Relaxed structures: Ca2Au4Zn3Sn

One point defect at a time was put into Ca2Au4Zn3Sn: Zn vacancy (8-fold site); Ca-on-Zn antisite (5-fold site). The perfect cell has 30 atoms. Its lattice was held, and the atoms relaxed.

Ca2Au4Zn3Sn (P-4m2), relaxed in r2SCAN:
{"group": "P-4m2", "cell": {"a": 4.325, "c": 11.166}, "sites": [["Au", "1a", 0, 0, 0], ["Au", "1b", 0.5, 0.5, 0], ["Au", "2g", 0, 0.5, 0.3497], ["Ca", "2g", 0, 0.5, 0.756], ["Sn", "1d", 0, 0, 0.5], ["Zn", "1c", 0.5, 0.5, 0.5], ["Zn", "2g", 0, 0.5, 0.1273]]}

Ca2Au4Zn3Sn (P-4m2), relaxed in PBEsol:
{"group": "P-4m2", "cell": {"a": 4.268, "c": 11.215}, "sites": [["Au", "1a", 0, 0, 0], ["Au", "1b", 0.5, 0.5, 0], ["Au", "2g", 0, 0.5, 0.3494], ["Ca", "2g", 0, 0.5, 0.7574], ["Sn", "1d", 0, 0, 0.5], ["Zn", "1c", 0.5, 0.5, 0.5], ["Zn", "2g", 0, 0.5, 0.1289]]}

A neutral Zn vacancy (8-fold site) in Ca2Au4Zn3Sn (P-4m2), 30-atom cell, relaxed in r2SCAN:
{"group": "C222", "cell": {"a": 6.117, "b": 18.35, "c": 11.166}, "sites": [["Au", "2a", 0, 0, 0], ["Au", "2b", 0, 0.5, 0], ["Au", "4g", 0, 0.1666, 0], ["Au", "4g", 0, 0.3324, 0], ["Au", "4k", 0.25, 0.25, 0.3518], ["Au", "8l", 0.2345, 0.0866, 0.6521], ["Ca", "4k", 0.25, 0.25, 0.7593], ["Ca", "8l", 0.2468, 0.4172, 0.243], ["Sn", "2d", 0, 0, 0.5], ["Sn", "4h", 0, 0.3382, 0.5], ["Zn", "4h", 0, 0.17, 0.5], ["Zn", "4k", 0.25, 0.25, 0.1285], ["Zn", "8l", 0.2486, 0.4167, 0.8741]]}

A neutral Zn vacancy (8-fold site) in Ca2Au4Zn3Sn (P-4m2), 30-atom cell, relaxed in PBEsol:
{"group": "C222", "cell": {"a": 6.036, "b": 18.108, "c": 11.215}, "sites": [["Au", "2a", 0, 0, 0], ["Au", "2b", 0, 0.5, 0], ["Au", "4g", 0, 0.1672, 0], ["Au", "4g", 0, 0.3319, 0], ["Au", "4k", 0.25, 0.25, 0.3531], ["Au", "8l", 0.2343, 0.086, 0.6531], ["Ca", "4k", 0.25, 0.25, 0.759], ["Ca", "8l", 0.2471, 0.417, 0.2407], ["Sn", "2d", 0, 0, 0.5], ["Sn", "4h", 0, 0.3397, 0.5], ["Zn", "4h", 0, 0.1692, 0.5], ["Zn", "4k", 0.25, 0.25, 0.1315], ["Zn", "8l", 0.2487, 0.4164, 0.8731]]}

A neutral Ca-on-Zn antisite (5-fold site) in Ca2Au4Zn3Sn (P-4m2), 30-atom cell, relaxed in r2SCAN:
30
Lattice="4.3251 4.3251 0 -8.6503 4.3251 0 0 0 11.1657" pbc="T T T"
Au -2.446 2.283 0.278
Au -0.121 4.611 0.288
Au -6.204 6.367 0.278
Au -4.204 8.364 0.288
Zn 2.163 4.325 1.39
Zn -6.293 4.13 1.469
Zn -2.358 4.52 1.469
Ca 0 2.163 2.667
Ca -4.358 6.512 2.904
Ca 0.033 6.463 2.904
Au -6.477 4.299 3.919
Au 2.163 4.325 3.902
Au -2.173 4.351 3.919
Sn 0.011 0.071 5.528
Sn -0.011 4.254 5.528
Zn -2.113 2.173 5.551
Zn 2.113 2.152 5.551
Sn -4.325 4.325 5.561
Zn -2.163 6.488 5.573
Au 0.03 6.449 7.13
Au -4.355 6.526 7.13
Au 0 2.163 7.309
Ca 2.163 4.325 8.112
Ca -6.414 4.247 8.29
Ca -2.236 4.404 8.29
Zn 0.086 6.406 9.588
Zn -4.411 6.57 9.588
Ca 0 2.163 10.103
Au -4.325 4.325 10.91
Au -2.163 6.488 10.902

A neutral Ca-on-Zn antisite (5-fold site) in Ca2Au4Zn3Sn (P-4m2), 30-atom cell, relaxed in PBEsol:
30
Lattice="4.2682 4.2682 0 -8.5363 4.2682 0 0 0 11.2149" pbc="T T T"
Au -2.39 2.263 0.3
Au -0.133 4.524 0.315
Au -6.146 6.274 0.3
Au -4.135 8.281 0.315
Zn 2.134 4.268 1.428
Zn -6.16 4.034 1.485
Zn -2.377 4.502 1.485
Ca 0 2.134 2.66
Ca -4.315 6.44 2.918
Ca 0.047 6.365 2.918
Au -6.389 4.242 3.92
Au -2.148 4.295 3.92
Au 2.134 4.268 3.925
Sn 0.021 0.061 5.553
Zn -2.099 2.147 5.57
Zn 2.099 2.122 5.57
Sn -0.021 4.207 5.553
Sn -4.268 4.268 5.587
Zn -2.134 6.402 5.599
Au -4.295 6.437 7.188
Au 0.027 6.367 7.188
Au 0 2.134 7.325
Ca 2.134 4.268 8.115
Ca -6.321 4.187 8.326
Ca -2.215 4.349 8.326
Zn 0.121 6.277 9.641
Zn -4.389 6.527 9.641
Ca 0 2.134 10.098
Au -4.268 4.268 10.916
Au -2.134 6.402 10.924
